Relaxed structures: Al3NAs2

Hydrostatic pressure was applied to Al3NAs2. The atoms and the lattice relaxed at each pressure.

Al3NAs2 (I-4m2), relaxed in WC (Quantum ESPRESSO):
{"group": "I-4m2", "cell": {"a": 3.741, "c": 15.223}, "sites": [["Al", "2b", 0, 0, 0.5], ["Al", "4e", 0, 0, 0.1972], ["As", "4f", 0, 0.5, 0.5982], ["N", "2c", 0, 0.5, 0.25]]}

Al3NAs2 (I-4m2), relaxed in LAK (VASP):
{"group": "I-4m2", "cell": {"a": 3.748, "c": 15.511}, "sites": [["Al", "2b", 0, 0, 0.5], ["Al", "4e", 0, 0, 0.1949], ["As", "4f", 0, 0.5, 0.5971], ["N", "2c", 0, 0.5, 0.25]]}

Al3NAs2 (I-4m2), at 4 GPa, relaxed in r2SCAN (VASP):
{"group": "I-4m2", "cell": {"a": 3.691, "c": 15.024}, "sites": [["Al", "2b", 0, 0, 0.5], ["Al", "4e", 0, 0, 0.1971], ["As", "4f", 0, 0.5, 0.5981], ["N", "2c", 0, 0.5, 0.25]]}

Al3NAs2 (I-4m2), at 4 GPa, relaxed in PBEsol (VASP):
{"group": "I-4m2", "cell": {"a": 3.71, "c": 14.819}, "sites": [["Al", "2b", 0, 0, 0.5], ["Al", "4e", 0, 0, 0.1998], ["As", "4f", 0, 0.5, 0.5993], ["N", "2c", 0, 0.5, 0.25]]}

Al3NAs2 (I-4m2), at 4 GPa, relaxed in WC (Quantum ESPRESSO):
{"group": "I-4m2", "cell": {"a": 3.708, "c": 14.889}, "sites": [["Al", "2b", 0, 0, 0.5], ["Al", "4e", 0, 0, 0.1988], ["As", "4f", 0, 0.5, 0.5988], ["N", "2c", 0, 0.5, 0.25]]}

Al3NAs2 (I-4m2), at 4 GPa, relaxed in LAK (VASP):
{"group": "I-4m2", "cell": {"a": 3.709, "c": 15.224}, "sites": [["Al", "2b", 0, 0, 0.5], ["Al", "4e", 0, 0, 0.1963], ["As", "4f", 0, 0.5, 0.5977], ["N", "2c", 0, 0.5, 0.25]]}

Al3NAs2 (I-4m2), at 8 GPa, relaxed in r2SCAN (VASP):
{"group": "I-4m2", "cell": {"a": 3.665, "c": 14.743}, "sites": [["Al", "2b", 0, 0, 0.5], ["Al", "4e", 0, 0, 0.1986], ["As", "4f", 0, 0.5, 0.5986], ["N", "2c", 0, 0.5, 0.25]]}

Al3NAs2 (I-4m2), at 8 GPa, relaxed in PBEsol (VASP):
{"group": "I-4m2", "cell": {"a": 3.689, "c": 14.462}, "sites": [["Al", "2b", 0, 0, 0.5], ["Al", "4e", 0, 0, 0.2018], ["As", "4f", 0, 0.5, 0.6001], ["N", "2c", 0, 0.5, 0.25]]}

Al3NAs2 (I-4m2), at 8 GPa, relaxed in WC (Quantum ESPRESSO):
{"group": "I-4m2", "cell": {"a": 3.685, "c": 14.556}, "sites": [["Al", "2b", 0, 0, 0.5], ["Al", "4e", 0, 0, 0.2006], ["As", "4f", 0, 0.5, 0.5995], ["N", "2c", 0, 0.5, 0.25]]}

Al3NAs2 (I-4m2), at 8 GPa, relaxed in LAK (VASP):
{"group": "I-4m2", "cell": {"a": 3.679, "c": 14.949}, "sites": [["Al", "2b", 0, 0, 0.5], ["Al", "4e", 0, 0, 0.1977], ["As", "4f", 0, 0.5, 0.5982], ["N", "2c", 0, 0.5, 0.25]]}

Al3NAs2 (I-4m2), at 12 GPa, relaxed in r2SCAN (VASP):
{"group": "I-4m2", "cell": {"a": 3.645, "c": 14.454}, "sites": [["Al", "2b", 0, 0, 0.5], ["Al", "4e", 0, 0, 0.2002], ["As", "4f", 0, 0.5, 0.5993], ["N", "2c", 0, 0.5, 0.25]]}

Al3NAs2 (I-4m2), at 12 GPa, relaxed in PBEsol (VASP):
{"group": "I-4m2", "cell": {"a": 3.678, "c": 14.081}, "sites": [["Al", "2b", 0, 0, 0.5], ["Al", "4e", 0, 0, 0.2044], ["As", "4f", 0, 0.5, 0.6011], ["N", "2c", 0, 0.5, 0.25]]}

Al3NAs2 (I-4m2), at 12 GPa, relaxed in WC (Quantum ESPRESSO):
{"group": "I-4m2", "cell": {"a": 3.67, "c": 14.209}, "sites": [["Al", "2b", 0, 0, 0.5], ["Al", "4e", 0, 0, 0.2028], ["As", "4f", 0, 0.5, 0.6003], ["N", "2c", 0, 0.5, 0.25]]}

Al3NAs2 (I-4m2), at 12 GPa, relaxed in LAK (VASP):
{"group": "I-4m2", "cell": {"a": 3.655, "c": 14.684}, "sites": [["Al", "2b", 0, 0, 0.5], ["Al", "4e", 0, 0, 0.1991], ["As", "4f", 0, 0.5, 0.5988], ["N", "2c", 0, 0.5, 0.25]]}

Al3NAs2 (I-4m2), at 16 GPa, relaxed in r2SCAN (VASP):
{"group": "I-4m2", "cell": {"a": 3.632, "c": 14.158}, "sites": [["Al", "2b", 0, 0, 0.5], ["Al", "4e", 0, 0, 0.2021], ["As", "4f", 0, 0.5, 0.6], ["N", "2c", 0, 0.5, 0.25]]}

Al3NAs2 (I-4m2), at 16 GPa, relaxed in PBEsol (VASP):
{"group": "I-4m2", "cell": {"a": 3.674, "c": 13.673}, "sites": [["Al", "2b", 0, 0, 0.5], ["Al", "4e", 0, 0, 0.2076], ["As", "4f", 0, 0.5, 0.6022], ["N", "2c", 0, 0.5, 0.25]]}

Al3NAs2 (I-4m2), at 16 GPa, relaxed in WC (Quantum ESPRESSO):
{"group": "I-4m2", "cell": {"a": 3.663, "c": 13.839}, "sites": [["Al", "2b", 0, 0, 0.5], ["Al", "4e", 0, 0, 0.2053], ["As", "4f", 0, 0.5, 0.6013], ["N", "2c", 0, 0.5, 0.25]]}

Al3NAs2 (I-4m2), at 16 GPa, relaxed in LAK (VASP):
{"group": "I-4m2", "cell": {"a": 3.637, "c": 14.408}, "sites": [["Al", "2b", 0, 0, 0.5], ["Al", "4e", 0, 0, 0.2008], ["As", "4f", 0, 0.5, 0.5994], ["N", "2c", 0, 0.5, 0.25]]}
